Relaxed structures: NbB2

Hydrostatic pressure was applied to NbB2. The atoms and the lattice relaxed at each pressure.

NbB2 (P6/mmm), relaxed in rev-vdW-DF2 (CP2K):
{"group": "P6/mmm", "cell": {"a": 3.101, "c": 3.328}, "sites": [["B", "2d", "1/3", "2/3", 0.5], ["Nb", "1a", 0, 0, 0]]}

NbB2 (P6/mmm), at 2 GPa, relaxed in PBEsol (VASP):
{"group": "P6/mmm", "cell": {"a": 3.089, "c": 3.281}, "sites": [["B", "2d", "1/3", "2/3", 0.5], ["Nb", "1a", 0, 0, 0]]}

NbB2 (P6/mmm), at 2 GPa, relaxed in LDA (GPAW):
{"group": "P6/mmm", "cell": {"a": 3.063, "c": 3.256}, "sites": [["B", "2d", "1/3", "2/3", 0.5], ["Nb", "1a", 0, 0, 0]]}

NbB2 (P6/mmm), at 2 GPa, relaxed in LAK (VASP):
{"group": "P6/mmm", "cell": {"a": 3.106, "c": 3.354}, "sites": [["B", "2d", "1/3", "2/3", 0.5], ["Nb", "1a", 0, 0, 0]]}

NbB2 (P6/mmm), at 2 GPa, relaxed in rev-vdW-DF2 (CP2K):
{"group": "P6/mmm", "cell": {"a": 3.095, "c": 3.319}, "sites": [["B", "2d", "1/3", "2/3", 0.5], ["Nb", "1a", 0, 0, 0]]}

NbB2 (P6/mmm), at 4 GPa, relaxed in PBEsol (VASP):
{"group": "P6/mmm", "cell": {"a": 3.082, "c": 3.273}, "sites": [["B", "2d", "1/3", "2/3", 0.5], ["Nb", "1a", 0, 0, 0]]}

NbB2 (P6/mmm), at 4 GPa, relaxed in LDA (GPAW):
{"group": "P6/mmm", "cell": {"a": 3.057, "c": 3.249}, "sites": [["B", "2d", "1/3", "2/3", 0.5], ["Nb", "1a", 0, 0, 0]]}

NbB2 (P6/mmm), at 4 GPa, relaxed in LAK (VASP):
{"group": "P6/mmm", "cell": {"a": 3.1, "c": 3.345}, "sites": [["B", "2d", "1/3", "2/3", 0.5], ["Nb", "1a", 0, 0, 0]]}

NbB2 (P6/mmm), at 4 GPa, relaxed in rev-vdW-DF2 (CP2K):
{"group": "P6/mmm", "cell": {"a": 3.089, "c": 3.31}, "sites": [["B", "2d", "1/3", "2/3", 0.5], ["Nb", "1a", 0, 0, 0]]}

NbB2 (P6/mmm), at 6 GPa, relaxed in PBEsol (VASP):
{"group": "P6/mmm", "cell": {"a": 3.077, "c": 3.265}, "sites": [["B", "2d", "1/3", "2/3", 0.5], ["Nb", "1a", 0, 0, 0]]}

NbB2 (P6/mmm), at 6 GPa, relaxed in LDA (GPAW):
{"group": "P6/mmm", "cell": {"a": 3.051, "c": 3.242}, "sites": [["B", "2d", "1/3", "2/3", 0.5], ["Nb", "1a", 0, 0, 0]]}

NbB2 (P6/mmm), at 6 GPa, relaxed in LAK (VASP):
{"group": "P6/mmm", "cell": {"a": 3.094, "c": 3.336}, "sites": [["B", "2d", "1/3", "2/3", 0.5], ["Nb", "1a", 0, 0, 0]]}

NbB2 (P6/mmm), at 6 GPa, relaxed in rev-vdW-DF2 (CP2K):
{"group": "P6/mmm", "cell": {"a": 3.083, "c": 3.302}, "sites": [["B", "2d", "1/3", "2/3", 0.5], ["Nb", "1a", 0, 0, 0]]}

NbB2 (P6/mmm), at 8 GPa, relaxed in PBEsol (VASP):
{"group": "P6/mmm", "cell": {"a": 3.071, "c": 3.257}, "sites": [["B", "2d", "1/3", "2/3", 0.5], ["Nb", "1a", 0, 0, 0]]}

NbB2 (P6/mmm), at 8 GPa, relaxed in LDA (GPAW):
{"group": "P6/mmm", "cell": {"a": 3.046, "c": 3.234}, "sites": [["B", "2d", "1/3", "2/3", 0.5], ["Nb", "1a", 0, 0, 0]]}

NbB2 (P6/mmm), at 8 GPa, relaxed in LAK (VASP):
{"group": "P6/mmm", "cell": {"a": 3.088, "c": 3.328}, "sites": [["B", "2d", "1/3", "2/3", 0.5], ["Nb", "1a", 0, 0, 0]]}

NbB2 (P6/mmm), at 8 GPa, relaxed in rev-vdW-DF2 (CP2K):
{"group": "P6/mmm", "cell": {"a": 3.077, "c": 3.294}, "sites": [["B", "2d", "1/3", "2/3", 0.5], ["Nb", "1a", 0, 0, 0]]}
